Relaxed structures: CuNiMn4O8

In CuNiMn4O8, every Ni atom was replaced by Mg or Fe. Each began in the structure of CuNiMn4O8, and the atoms and the lattice relaxed within its symmetry.

CuNiMn4O8 (F-43m), spin-polarized, unstable to distortion according to a learned potential, relaxed in PBEsol (VASP):
{"group": "F-43m", "cell": {"a": 8.121}, "sites": [["Cu", "4b", 0, 0, 0.5], ["Mn", "16e", 0.1243, 0.1243, 0.1243], ["Ni", "4d", 0.25, 0.25, 0.75], ["O", "16e", 0.1138, 0.1138, 0.8862], ["O", "16e", 0.1384, 0.1384, 0.3616]]}
